Relaxed structures: MnBi2S4

One point defect at a time was put into MnBi2S4: S-on-Mn antisite (site 1 of 2); Bi vacancy (6-fold site); Bi vacancy (7-fold site). The perfect cell has 28 atoms. Its lattice was held, and the atoms relaxed.

MnBi2S4 (C2/m), spin-polarized, not the ground state, relaxed in r2SCAN:
{"group": "C2/m", "cell": {"a": 12.715, "b": 3.92, "c": 14.908, "beta": 115.03}, "sites": [["Bi", "4i", 0.1489, 0.5, 0.8622], ["Bi", "4i", 0.2192, 0, 0.3694], ["Mn", "2a", 0, 0, 0], ["Mn", "2c", 0, 0, 0.5], ["S", "4i", 0.0098, 0, 0.1703], ["S", "4i", 0.1047, 0.5, 0.4508], ["S", "4i", 0.1565, 0.5, 0.0404], ["S", "4i", 0.1655, 0, 0.676]]}

MnBi2S4 (C2/m), spin-polarized, not the ground state, relaxed in PBEsol:
{"group": "C2/m", "cell": {"a": 12.476, "b": 3.865, "c": 14.459, "beta": 115.26}, "sites": [["Bi", "4i", 0.1539, 0.5, 0.8566], ["Bi", "4i", 0.2124, 0, 0.3668], ["Mn", "2a", 0, 0, 0], ["Mn", "2c", 0, 0, 0.5], ["S", "4i", 0.0109, 0, 0.1706], ["S", "4i", 0.0987, 0.5, 0.4463], ["S", "4i", 0.1553, 0.5, 0.0414], ["S", "4i", 0.1638, 0, 0.6777]]}

A neutral S-on-Mn antisite (site 1 of 2) in MnBi2S4 (C2/m), 28-atom cell, spin-polarized, not the ground state, relaxed in r2SCAN:
28
Lattice="-6.3573 1.9602 0.014 0 7.8408 0 -0.0791 -1.9602 -13.5075" pbc="T T T"
Mn -6.381 3.79 -13.319
S -4.811 2.053 -12.833
S -4.502 5.715 -12.661
Bi -2.802 3.814 -11.47
Bi -2.786 -0.184 -11.397
S -0.86 1.805 -11.107
S -0.996 5.81 -11.115
S -4.317 2.07 -9.04
S -4.27 5.937 -8.996
Bi -6.072 3.948 -8.453
Bi -6.143 7.921 -8.517
S -1.686 0.075 -7.554
S -1.688 4.091 -7.349
Mn -3.317 1.997 -6.765
Mn -3.347 5.965 -6.766
S -4.836 7.832 -6.092
S -4.952 4.039 -6.009
Bi -0.484 4.017 -4.96
Bi -0.609 0.069 -4.92
S -2.254 2.06 -4.521
S -2.42 5.97 -4.548
S -4.688 1.775 -2.756
S -0.277 0.092 -2.254
S -5.479 5.924 -2.028
Bi -3.386 3.929 -1.501
Bi -3.43 7.615 -1.522
S -1.878 2.038 -0.349
S -1.498 5.577 -0.254

A neutral S-on-Mn antisite (site 1 of 2) in MnBi2S4 (C2/m), 28-atom cell, spin-polarized, not the ground state, relaxed in PBEsol:
28
Lattice="-6.238 1.9323 0.0093 0 7.7294 0 -0.0866 -1.9323 -13.076" pbc="T T T"
Mn -6.273 3.77 -12.924
S -4.753 2.051 -12.432
S -4.468 5.635 -12.306
Bi -2.85 3.766 -11.066
Bi -2.849 -0.172 -11.002
S -0.874 1.79 -10.77
S -0.982 5.751 -10.82
S -4.195 1.976 -8.74
S -4.193 5.807 -8.744
Bi -6.1 7.753 -8.288
Bi -6.011 3.871 -8.189
S -1.722 0.019 -7.275
S -1.69 3.951 -7.143
Mn -3.272 1.949 -6.541
Mn -3.281 5.847 -6.517
S -4.731 7.719 -5.852
S -4.791 3.911 -5.769
Bi -0.551 0.051 -4.694
Bi -0.406 3.947 -4.708
S -2.267 2.019 -4.391
S -2.369 5.817 -4.292
S -4.577 1.757 -2.782
S -0.192 0.354 -2.017
S -5.394 5.866 -2.015
Bi -3.325 3.927 -1.576
Bi -3.203 7.541 -1.564
S -1.825 2.055 -0.375
S -1.461 5.516 -0.281

A neutral Bi vacancy (6-fold site) in MnBi2S4 (C2/m), 28-atom cell, spin-polarized, not the ground state, relaxed in r2SCAN:
27
Lattice="-6.3573 1.9602 0.014 0 7.8408 0 -0.0791 -1.9602 -13.5075" pbc="T T T"
Mn -0.178 1.981 -13.456
Mn -0.191 5.878 -13.407
S -4.93 2.063 -12.874
S -4.727 5.895 -12.843
Bi -2.896 -0.099 -11.443
Bi -2.837 3.964 -11.311
S -0.991 1.929 -11.224
S -1.046 5.912 -11.08
S -4.109 5.781 -9.236
S -3.93 1.959 -9.066
Bi -5.778 3.852 -8.658
S -1.679 0.14 -7.463
S -1.566 3.662 -7.484
Mn -3.22 5.993 -6.961
Mn -3.143 1.935 -6.852
S -4.655 3.798 -6.233
S -4.681 8.057 -6.125
Bi -0.318 -0.097 -5.186
Bi -0.494 3.895 -5.137
S -2.214 2.005 -4.58
S -2.164 5.844 -4.62
S -5.488 1.978 -2.208
S -5.557 5.925 -2.157
Bi -3.69 3.986 -1.675
Bi -3.714 7.927 -1.749
S -1.887 1.976 -0.463
S -1.714 5.792 -0.397

A neutral Bi vacancy (6-fold site) in MnBi2S4 (C2/m), 28-atom cell, spin-polarized, not the ground state, relaxed in PBEsol:
27
Lattice="-6.238 1.9323 0.0093 0 7.7294 0 -0.0866 -1.9323 -13.076" pbc="T T T"
Mn -0.165 1.921 -13.065
Mn -0.186 5.772 -12.997
S -4.795 1.917 -12.468
S -4.714 5.782 -12.466
Bi -2.931 -0.068 -11.029
S -0.996 1.9 -10.861
Bi -2.862 3.906 -10.925
S -0.998 5.809 -10.781
S -4.007 5.759 -8.905
S -3.927 1.935 -8.78
Bi -5.797 3.845 -8.366
S -1.682 0.167 -7.251
S -1.613 3.645 -7.272
Mn -3.17 5.935 -6.685
Mn -3.098 1.926 -6.629
S -4.556 3.811 -5.949
S -4.565 7.907 -5.874
Bi -0.305 -0.031 -4.929
Bi -0.386 3.895 -4.949
S -2.174 1.999 -4.391
S -2.163 5.801 -4.43
S -5.413 5.781 -2.17
S -5.426 1.913 -2.134
Bi -3.528 7.714 -1.773
Bi -3.531 3.846 -1.727
S -1.763 1.918 -0.478
S -1.711 5.776 -0.464

A neutral Bi vacancy (7-fold site) in MnBi2S4 (C2/m), 28-atom cell, spin-polarized, not the ground state, relaxed in r2SCAN:
27
Lattice="-6.3573 1.9602 0.014 0 7.8408 0 -0.0791 -1.9602 -13.5075" pbc="T T T"
Mn -6.193 7.701 -13.289
S -4.894 2.05 -12.974
S -4.759 5.547 -12.95
Bi -2.536 3.785 -11.494
S -0.803 1.816 -11.296
S -0.951 5.833 -11.189
S -4.268 5.962 -9.09
S -4.165 2.043 -9.02
Bi -5.975 3.979 -8.652
Bi -6.043 7.861 -8.678
S -1.593 4.047 -7.487
S -1.727 0.15 -7.356
Mn -3.31 2.036 -6.76
Mn -3.302 5.971 -6.759
S -4.849 3.917 -6.146
S -4.982 7.928 -6.055
Bi -0.515 4.04 -5.051
Bi -0.523 0.084 -5.019
S -2.365 2.074 -4.551
S -2.261 5.93 -4.43
S -5.531 5.895 -2.265
S -5.348 1.868 -2.154
Bi -3.71 7.696 -1.829
Bi -3.44 3.757 -1.704
S -1.592 2.184 -0.688
S -1.548 5.707 -0.439
Mn -6.351 5.79 -0.007

A neutral Bi vacancy (7-fold site) in MnBi2S4 (C2/m), 28-atom cell, spin-polarized, not the ground state, relaxed in PBEsol:
27
Lattice="-6.238 1.9323 0.0093 0 7.7294 0 -0.0866 -1.9323 -13.076" pbc="T T T"
Mn -6.108 7.636 -12.903
S -4.808 2.029 -12.544
S -4.727 5.506 -12.515
Bi -2.645 3.79 -11.108
S -0.877 1.803 -10.944
S -0.986 5.846 -10.897
S -4.108 2.001 -8.772
S -4.136 5.827 -8.781
Bi -5.945 3.909 -8.386
Bi -5.959 7.755 -8.424
S -1.657 3.943 -7.251
S -1.682 0.057 -7.166
Mn -3.24 1.985 -6.541
Mn -3.239 5.846 -6.528
S -4.774 3.889 -5.858
S -4.809 7.783 -5.842
Bi -0.459 0.045 -4.811
Bi -0.45 3.921 -4.832
S -2.323 1.997 -4.338
S -2.289 5.833 -4.265
S -5.355 5.83 -2.194
S -5.258 1.858 -2.089
Bi -3.347 3.756 -1.753
Bi -3.473 7.632 -1.785
S -1.495 2.128 -0.72
S -1.521 5.693 -0.469
Mn -6.223 5.71 -0.01
